Tetragonal Pt2CuZn from first principles

Pt2CuZn was modelled from Pt2CuAl (P4/mmm) by replacing Al by Zn.

Method
We optimised the atoms and lattice with plane-wave r2SCAN in our DFT code, keeping the symmetry. For comparison we relaxed it with the hybrid HSE06 (our DFT code).

Computing times, on virtual CPUs of a shared AMD EPYC server
Method | k-points | One run
r2SCAN (our DFT code) | 10×10×12 | 29 s on 1 CPU
OFR2 (VASP) | 10×10×12 | not given
TPSS (VASP) | 10×10×12 | not given
HSE06 (our DFT code) | 8×8×10 | 33 s on 4 CPUs
HISS (our DFT code) | 8×8×10 | 32 s on 4 CPUs
One run is the wall time to compute the 4-atom cell from scratch, at fixed geometry with those k-points, plus any analysis of its bands, orbitals and charges, which differs between methods.

The plasma energy is the unscreened one, from the bands' slopes on the Fermi surface, which was sampled on a fine grid of its own, and not on the k-mesh. It is not the plasmon's energy, which is shifted by transitions between bands. Among metals that have been measured, Drude fits to optical data mostly come within 10% of such values for simple and noble metals. They are up to about 40% lower for transition metals and their compounds, and lower still for strongly correlated ones. The mean over directions is a root mean square. Spin-orbit coupling can matter with Pt: in tests on metals with 5d elements, it lowered the plasma energy by 5% typically and 17% at most. The resistivity is only the part that phonons cause in a perfect, ordered crystal, by the Boltzmann equation with harmonic phonons and no thermal expansion. In tests, half of 74 compounds measured 1.1 to 2 times r2SCAN's value, or 1.2 to 2.1 times PBEsol's, in part from their defects. A quarter measured more, carbides often several times as much, and a few about a third less than was computed. Spin-orbit coupling is left out, and can matter with Pt: in tests with Ta, W, Re, Ir and Pt, leaving it out put the resistivity 4 to 36% low. The mean over directions is the inverse of the mean conductivity, and is near a polycrystal's value. HSE06 tends to make a metal's bands too wide and its moments too large, so a GGA is often nearer to measurement.

Properties
Method | Formation energy (eV/atom) | Volume per atom (Å³) | Resistivity from phonons at 300 K (mean over directions), in μΩ cm | Drude plasma energy (mean over directions), in eV
r2SCAN | −0.414 | 13.80 | 4.82 | 6.69
HSE06 | −0.482 | 13.94 | n/a | n/a

It has no band gap in r2SCAN, and the states at the Fermi level are mainly Pt d and Cu d. It has none in HSE06 or HISS either.

Stability
At 0 K, r2SCAN finds no imaginary vibration in a supercell of 144 atoms.

Structure
The crystal is tetragonal (P4/mmm). Its primitive cell in JSON:
{"lattice_angstrom": [[3.9711, 0.0, 0.0], [0.0, 3.9711, 0.0], [0.0, 0.0, 3.5]], "species": ["Zn", "Cu", "Pt", "Pt"], "fractional": [[0.5, 0.5, 0.0], [0.0, 0.0, 0.0], [0.0, 0.5, 0.5], [0.5, 0.0, 0.5]]}